Relaxed structures: BaAlSiF

Films of BaAlSiF with (100) faces were cut to different thicknesses. Each has the bulk's composition, and bare surfaces. Indices refer to the conventional cell of the ordered crystal (P4/nmm). The in-plane lattice was held at the bulk's, and all atoms relaxed.

BaAlSiF (P4/nmm), relaxed in PBEsol:
{"group": "P4/nmm", "origin": 2, "cell": {"a": 4.19, "c": 9.624}, "sites": [["Al", "2a", 0.25, 0.75, 0], ["Ba", "2c", 0.25, 0.25, 0.6605], ["F", "2b", 0.25, 0.75, 0.5], ["Si", "2c", 0.25, 0.25, 0.1535]]}

BaAlSiF (P4/nmm), relaxed in r2SCAN+D4+SOC:
{"group": "P4/nmm", "origin": 2, "cell": {"a": 4.197, "c": 9.805}, "sites": [["Al", "2a", 0.25, 0.75, 0], ["Ba", "2c", 0.25, 0.25, 0.6601], ["F", "2b", 0.25, 0.75, 0.5], ["Si", "2c", 0.25, 0.25, 0.1494]]}

The (100) surface of BaAlSiF (P4/nmm), 4.2 Å film, relaxed in r2SCAN:
8
Lattice="4.2096 0 0 0 9.8445 0 0 0 15.0951" pbc="T T F"
Si 0 1.335 6.305
F 2.105 5.281 6.52
Al 2.105 0.114 6.71
Ba 0 6.571 6.995
Ba 2.105 3.274 8.1
Al 0 9.73 8.385
F 0 4.564 8.576
Si 2.105 8.51 8.79

The (100) surface of BaAlSiF (P4/nmm), 4.2 Å film, relaxed in PBEsol:
8
Lattice="4.1902 0 0 0 9.6244 0 0 0 15.0951" pbc="T T F"
Si 0 1.333 6.289
F 2.095 5.172 6.521
Al 2.095 0.089 6.695
Ba 0 6.434 6.999
Ba 2.095 3.191 8.096
Al 0 9.535 8.4
F 0 4.452 8.574
Si 2.095 8.291 8.806

The (100) surface of BaAlSiF (P4/nmm), 4.2 Å film, relaxed in r2SCAN+D4+SOC:
8
Lattice="4.1973 0 0 0 9.8052 0 0 0 15.0951" pbc="T T F"
Si 0 1.362 6.331
F 2.099 5.228 6.506
Al 2.099 0.134 6.714
Ba 0 6.528 6.942
Ba 2.099 3.277 8.153
Al 0 9.671 8.381
F 0 4.577 8.589
Si 2.099 8.443 8.764

The (100) surface of BaAlSiF (P4/nmm), 8.4 Å film, relaxed in r2SCAN:
16
Lattice="4.2096 0 0 0 9.8445 0 0 0 19.2852" pbc="T T F"
F 2.105 5.337 6.378
Si 0 1.233 6.473
Ba 0 6.694 6.604
Al 2.105 0.063 6.807
Ba 2.105 3.475 8.345
F 0 5.022 8.542
Si 2.105 8.253 8.728
Al 0 9.756 8.665
Al 2.105 0.088 10.62
Si 0 1.592 10.557
F 2.105 4.823 10.743
Ba 0 6.369 10.94
Al 0 9.781 12.479
Ba 2.105 3.151 12.681
Si 2.105 8.612 12.812
F 0 4.507 12.908

The (100) surface of BaAlSiF (P4/nmm), 8.4 Å film, relaxed in PBEsol:
16
Lattice="4.1902 0 0 0 9.6244 0 0 0 19.2852" pbc="T T F"
F 2.095 5.221 6.381
Si 0 1.23 6.493
Ba 0 6.551 6.621
Al 2.095 0.036 6.819
Ba 2.095 3.395 8.36
F 0 4.909 8.544
Al 0 9.523 8.681
Si 2.095 8.011 8.751
Si 0 1.614 10.535
Al 2.095 0.101 10.604
F 2.095 4.715 10.741
Ba 0 6.229 10.925
Al 0 9.588 12.466
Ba 2.095 3.073 12.664
Si 2.095 8.395 12.792
F 0 4.403 12.904

The (100) surface of BaAlSiF (P4/nmm), 8.4 Å film, relaxed in r2SCAN+D4+SOC:
16
Lattice="4.1973 0 0 0 9.8052 0 0 0 19.2852" pbc="T T F"
F 2.099 5.307 6.375
Si 0 1.234 6.474
Ba 0 6.665 6.599
Al 2.099 0.062 6.811
Ba 2.099 3.459 8.35
F 0 5.006 8.543
Si 2.099 8.213 8.73
Al 0 9.718 8.666
Al 2.099 0.088 10.619
Si 0 1.592 10.555
F 2.099 4.8 10.742
Ba 0 6.347 10.935
Al 0 9.744 12.474
Ba 2.099 3.14 12.686
Si 2.099 8.571 12.811
F 0 4.498 12.91

The (100) surface of BaAlSiF (P4/nmm), 12.6 Å film, relaxed in r2SCAN:
24
Lattice="4.2096 0 0 0 9.8445 0 0 0 23.4753" pbc="T T F"
F 2.105 5.365 6.329
Si 0 1.286 6.509
Ba 0 6.723 6.532
Al 2.105 0.113 6.825
Ba 2.105 3.492 8.322
F 0 5.019 8.436
Si 2.105 8.287 8.687
Al 0 9.797 8.69
F 2.105 4.884 10.595
Al 2.105 0.024 10.713
Si 0 1.497 10.694
Ba 0 6.464 10.732
Ba 2.105 3.381 12.744
Si 2.105 8.348 12.781
Al 0 9.82 12.762
F 0 4.96 12.88
Al 2.105 0.048 14.785
Si 0 1.557 14.788
F 2.105 4.826 15.039
Ba 0 6.353 15.153
Al 0 9.732 16.651
Ba 2.105 3.121 16.943
Si 2.105 8.559 16.966
F 0 4.479 17.146

The (100) surface of BaAlSiF (P4/nmm), 12.6 Å film, relaxed in PBEsol:
24
Lattice="4.1902 0 0 0 9.6244 0 0 0 23.4753" pbc="T T F"
F 2.095 5.244 6.352
Si 0 1.289 6.508
Ba 0 6.569 6.566
Al 2.095 0.097 6.844
Ba 2.095 3.4 8.359
F 0 4.899 8.454
Si 2.095 8.055 8.717
Al 0 9.59 8.7
F 2.095 4.768 10.602
Al 2.095 0.013 10.726
Si 0 1.524 10.69
Ba 0 6.329 10.737
Ba 2.095 3.296 12.738
Al 0 9.611 12.749
Si 2.095 8.1 12.785
F 0 4.857 12.873
Al 2.095 0.034 14.775
Si 0 1.569 14.759
F 2.095 4.725 15.021
Ba 0 6.224 15.116
Al 0 9.528 16.631
Ba 2.095 3.056 16.909
Si 2.095 8.336 16.968
F 0 4.381 17.124

The (100) surface of BaAlSiF (P4/nmm), 12.6 Å film, relaxed in r2SCAN+D4+SOC:
24
Lattice="4.1973 0 0 0 9.8052 0 0 0 23.4753" pbc="T T F"
F 2.099 5.332 6.335
Si 0 1.286 6.512
Ba 0 6.692 6.535
Al 2.099 0.11 6.832
Ba 2.099 3.47 8.335
F 0 4.999 8.444
Si 2.099 8.248 8.694
Al 0 9.758 8.694
F 2.099 4.863 10.598
Al 2.099 0.023 10.716
Si 0 1.497 10.695
Ba 0 6.44 10.733
Ba 2.099 3.365 12.742
Si 2.099 8.308 12.78
Al 0 9.782 12.759
F 0 4.942 12.877
Al 2.099 0.047 14.781
Si 0 1.557 14.781
F 2.099 4.806 15.031
Ba 0 6.335 15.141
Al 0 9.695 16.644
Ba 2.099 3.113 16.94
Si 2.099 8.519 16.963
F 0 4.473 17.141

The (100) surface of BaAlSiF (P4/nmm), 16.8 Å film, relaxed in r2SCAN:
32
Lattice="4.2096 0 0 0 9.8445 0 0 0 27.6654" pbc="T T F"
F 2.105 5.379 6.314
Si 0 1.278 6.512
Ba 0 6.736 6.521
Al 2.105 0.108 6.837
Ba 2.105 3.491 8.311
F 0 5.021 8.412
Si 2.105 8.289 8.703
Al 0 9.799 8.699
F 2.105 4.861 10.584
Al 2.105 0.034 10.729
Si 0 1.51 10.695
Ba 0 6.449 10.697
Ba 2.105 3.349 12.749
Al 0 0.016 12.79
F 0 4.91 12.793
Si 2.105 8.364 12.781
Si 0 1.48 14.885
F 2.105 4.935 14.872
Ba 0 6.496 14.916
Al 2.105 9.829 14.876
Al 0 9.81 16.936
Ba 2.105 3.395 16.968
Si 2.105 8.334 16.971
F 0 4.983 17.082
Al 2.105 0.045 18.967
Si 0 1.556 18.962
F 2.105 4.824 19.254
Ba 0 6.354 19.355
Al 0 9.736 20.828
Ba 2.105 3.109 21.145
Si 2.105 8.567 21.153
F 0 4.466 21.351

The (100) surface of BaAlSiF (P4/nmm), 16.8 Å film, relaxed in PBEsol:
32
Lattice="4.1902 0 0 0 9.6244 0 0 0 27.6654" pbc="T T F"
F 2.095 5.25 6.357
Si 0 1.277 6.536
Ba 0 6.579 6.57
Al 2.095 0.086 6.86
Ba 2.095 3.4 8.363
F 0 4.898 8.451
Si 2.095 8.053 8.737
Al 0 9.574 8.721
F 2.095 4.748 10.613
Al 2.095 0.039 10.737
Si 0 1.529 10.698
Ba 0 6.31 10.721
Al 0 0.024 12.788
Ba 2.095 3.26 12.762
F 0 4.794 12.803
Si 2.095 8.137 12.783
Si 0 1.487 14.882
F 2.095 4.831 14.862
Ba 0 6.365 14.903
Al 2.095 9.601 14.878
Ba 2.095 3.314 16.945
Al 0 9.586 16.929
Si 2.095 8.096 16.967
F 0 4.877 17.052
Al 2.095 0.05 18.945
Si 0 1.571 18.929
F 2.095 4.727 19.215
Ba 0 6.225 19.302
Al 0 9.538 20.805
Ba 2.095 3.045 21.095
Si 2.095 8.348 21.13
F 0 4.375 21.308

The (100) surface of BaAlSiF (P4/nmm), 16.8 Å film, relaxed in r2SCAN+D4+SOC:
32
Lattice="4.1973 0 0 0 9.8052 0 0 0 27.6654" pbc="T T F"
F 2.099 5.345 6.326
Si 0 1.282 6.521
Ba 0 6.705 6.529
Al 2.099 0.108 6.849
Ba 2.099 3.472 8.331
F 0 5.003 8.427
Si 2.099 8.251 8.714
Al 0 9.762 8.708
F 2.099 4.841 10.595
Al 2.099 0.035 10.736
Si 0 1.51 10.701
Ba 0 6.427 10.707
Al 0 0.015 12.792
Ba 2.099 3.331 12.754
F 0 4.89 12.797
Si 2.099 8.327 12.783
Si 0 1.478 14.883
F 2.099 4.916 14.868
Ba 0 6.475 14.911
Al 2.099 9.79 14.874
Al 0 9.77 16.93
Ba 2.099 3.378 16.959
Si 2.099 8.295 16.965
F 0 4.964 17.07
Al 2.099 0.043 18.957
Si 0 1.554 18.951
F 2.099 4.802 19.238
Ba 0 6.334 19.335
Al 0 9.698 20.817
Ba 2.099 3.101 21.136
Si 2.099 8.524 21.144
F 0 4.46 21.339
